Relaxed structures: Lu2O3

Films of Lu2O3 were cut with (0001) or (10-11) faces. Each has the bulk's composition, and bare surfaces. The in-plane lattice was held at the bulk's, and all atoms relaxed.

Lu2O3 (R-3c), relaxed in r2SCAN+D3(BJ):
{"group": "R-3c", "cell": {"a": 5.62, "c": 14.788}, "sites": [["Lu", "12c", 0, 0, 0.1424], ["O", "18e", 0, 0.2945, 0.75]]}

The (0001) surface of Lu2O3 (R-3c), 9.8 Å film, relaxed in r2SCAN+D3(BJ):
20
Lattice="5.6199 0 0 -2.8099 4.867 0 0 0 22.1219" pbc="T T F"
Lu 2.81 1.622 6.781
O 0.885 1.716 7.365
O -1.767 3.243 7.365
O 0.882 4.775 7.365
Lu 0 0 8.296
Lu 0 3.245 8.777
O -0.834 1.463 9.811
O 1.96 3.413 9.811
O -1.125 4.858 9.811
Lu 2.81 1.622 10.71
Lu 0 0 11.412
O 3.644 0.159 12.311
O 1.125 1.631 12.311
O 3.66 3.077 12.311
Lu 0 3.245 13.345
Lu 2.81 1.622 13.825
O -0.882 1.714 14.757
O 1.767 3.246 14.757
O -0.885 4.774 14.757
Lu 0 0 15.341

The (10-11) surface of Lu2O3 (R-3c), 9.2 Å film, relaxed in HSE06:
20
Lattice="5.9423 0.0074 0 -2.6904 4.9661 0 0 0 21.8282" pbc="T T F"
O 0.067 4.315 6.637
Lu 1.247 0.657 7.101
O 5.119 1.171 7.515
Lu 1.607 4.229 7.97
O 2.113 2.089 8.341
O -1.944 4.367 8.774
Lu 4.241 2.26 9.166
O 3.611 0.088 9.789
Lu 1.518 0.833 10.278
O -0.126 2.193 10.716
O 2.829 2.483 11.113
Lu 1.184 3.843 11.55
O -0.909 4.588 12.039
Lu 4.404 2.423 12.662
O 4.646 0.309 13.054
O 0.59 2.587 13.487
Lu 1.095 0.447 13.858
O 3.526 3.513 14.313
Lu 1.455 4.019 14.727
O 2.636 0.361 15.191

The (10-11) surface of Lu2O3 (R-3c), 9.2 Å film, relaxed in PBEsol:
20
Lattice="5.8913 0 0 -2.6735 4.9349 0 0 0 21.8282" pbc="T T F"
O 0.022 4.237 6.689
Lu 1.22 0.648 7.132
O 5.048 1.147 7.518
Lu 1.572 4.185 8
O 2.09 2.063 8.367
O -1.957 4.346 8.8
Lu 4.206 2.24 9.169
O 3.576 0.087 9.799
Lu 1.495 0.824 10.288
O -0.134 2.18 10.722
O 2.808 2.46 11.106
Lu 1.178 3.816 11.54
O -0.902 4.553 12.029
Lu 4.358 2.4 12.659
O 4.631 0.294 13.029
O 0.584 2.577 13.462
Lu 1.101 0.455 13.828
O 3.517 3.493 14.31
Lu 1.453 3.992 14.697
O 2.651 0.403 15.139

The (10-11) surface of Lu2O3 (R-3c), 9.2 Å film, relaxed in r2SCAN:
20
Lattice="5.9224 0.0061 0 -2.6825 4.9514 0 0 0 21.8282" pbc="T T F"
O 0.043 4.272 6.669
Lu 1.232 0.654 7.116
O 5.085 1.164 7.512
Lu 1.595 4.208 7.984
O 2.102 2.076 8.354
O -1.955 4.358 8.791
Lu 4.228 2.253 9.167
O 3.598 0.087 9.793
Lu 1.508 0.83 10.284
O -0.13 2.187 10.715
O 2.822 2.474 11.113
Lu 1.185 3.831 11.544
O -0.905 4.574 12.035
Lu 4.387 2.414 12.662
O 4.648 0.302 13.037
O 0.59 2.585 13.474
Lu 1.098 0.453 13.844
O 3.53 3.503 14.316
Lu 1.46 4.007 14.712
O 2.65 0.388 15.159

The (10-11) surface of Lu2O3 (R-3c), 9.2 Å film, relaxed in r2SCAN+D3(BJ):
20
Lattice="5.9015 0.0014 0 -2.677 4.9413 0 0 0 21.8282" pbc="T T F"
O 0.029 4.245 6.675
Lu 1.223 0.649 7.115
O 5.059 1.156 7.507
Lu 1.582 4.191 7.989
O 2.09 2.065 8.358
O -1.962 4.35 8.793
Lu 4.212 2.243 9.167
O 3.584 0.084 9.795
Lu 1.498 0.824 10.284
O -0.133 2.182 10.717
O 2.812 2.466 11.111
Lu 1.182 3.823 11.545
O -0.905 4.564 12.034
Lu 4.368 2.405 12.661
O 4.641 0.298 13.035
O 0.589 2.582 13.47
Lu 1.098 0.456 13.839
O 3.522 3.493 14.321
Lu 1.456 3.998 14.714
O 2.65 0.402 15.154
